Relaxed structures: Pb3SSe2

In Pb3SSe2, every Pb atom was replaced by Sr or Ba. Each began in the structure of Pb3SSe2, and the atoms and the lattice relaxed within its symmetry.

Pb3SSe2 (P-3m1), relaxed in r2SCAN (VASP):
{"group": "P-3m1", "cell": {"a": 4.32, "c": 10.579}, "sites": [["Pb", "1b", 0, 0, 0.5], ["Pb", "2d", "1/3", "2/3", 0.8416], ["S", "1a", 0, 0, 0], ["Se", "2d", "1/3", "2/3", 0.3293]]}

Pb3SSe2 (P-3m1), relaxed in LDA (GPAW):
{"group": "P-3m1", "cell": {"a": 4.219, "c": 10.327}, "sites": [["Pb", "1b", 0, 0, 0.5], ["Pb", "2d", "1/3", "2/3", 0.842], ["S", "1a", 0, 0, 0], ["Se", "2d", "1/3", "2/3", 0.3291]]}

Pb3SSe2 (P-3m1), relaxed in rSCAN (GPAW):
{"group": "P-3m1", "cell": {"a": 4.317, "c": 10.571}, "sites": [["Pb", "1b", 0, 0, 0.5], ["Pb", "2d", "1/3", "2/3", 0.8417], ["S", "1a", 0, 0, 0], ["Se", "2d", "1/3", "2/3", 0.3293]]}

Sr3SSe2 (P-3m1), relaxed in LDA (GPAW):
{"group": "P-3m1", "cell": {"a": 4.283, "c": 10.499}, "sites": [["S", "1a", 0, 0, 0], ["Se", "2d", "1/3", "2/3", 0.3297], ["Sr", "1b", 0, 0, 0.5], ["Sr", "2d", "1/3", "2/3", 0.8408]]}

Sr3SSe2 (P-3m1), relaxed in rSCAN (GPAW):
{"group": "P-3m1", "cell": {"a": 4.38, "c": 10.736}, "sites": [["S", "1a", 0, 0, 0], ["Se", "2d", "1/3", "2/3", 0.3297], ["Sr", "1b", 0, 0, 0.5], ["Sr", "2d", "1/3", "2/3", 0.8406]]}

Ba3SSe2 (P-3m1), relaxed in rSCAN (GPAW):
{"group": "P-3m1", "cell": {"a": 4.654, "c": 11.408}, "sites": [["Ba", "1b", 0, 0, 0.5], ["Ba", "2d", "1/3", "2/3", 0.8405], ["S", "1a", 0, 0, 0], ["Se", "2d", "1/3", "2/3", 0.3298]]}

Ba3SSe2 (P-3m1), held on the lattice of Pb3SSe2, relaxed in r2SCAN (VASP):
{"group": "P-3m1", "cell": {"a": 4.32, "c": 10.579}, "sites": [["Ba", "1b", 0, 0, 0.5], ["Ba", "2d", "1/3", "2/3", 0.8416], ["S", "1a", 0, 0, 0], ["Se", "2d", "1/3", "2/3", 0.3293]]}

Ba3SSe2 (P-3m1), held on the lattice of Pb3SSe2, relaxed in LDA (GPAW):
{"group": "P-3m1", "cell": {"a": 4.219, "c": 10.327}, "sites": [["Ba", "1b", 0, 0, 0.5], ["Ba", "2d", "1/3", "2/3", 0.8417], ["S", "1a", 0, 0, 0], ["Se", "2d", "1/3", "2/3", 0.3294]]}

Ba3SSe2 (P-3m1), held on the lattice of Pb3SSe2, relaxed in rSCAN (GPAW):
{"group": "P-3m1", "cell": {"a": 4.317, "c": 10.57}, "sites": [["Ba", "1b", 0, 0, 0.5], ["Ba", "2d", "1/3", "2/3", 0.8415], ["S", "1a", 0, 0, 0], ["Se", "2d", "1/3", "2/3", 0.3294]]}
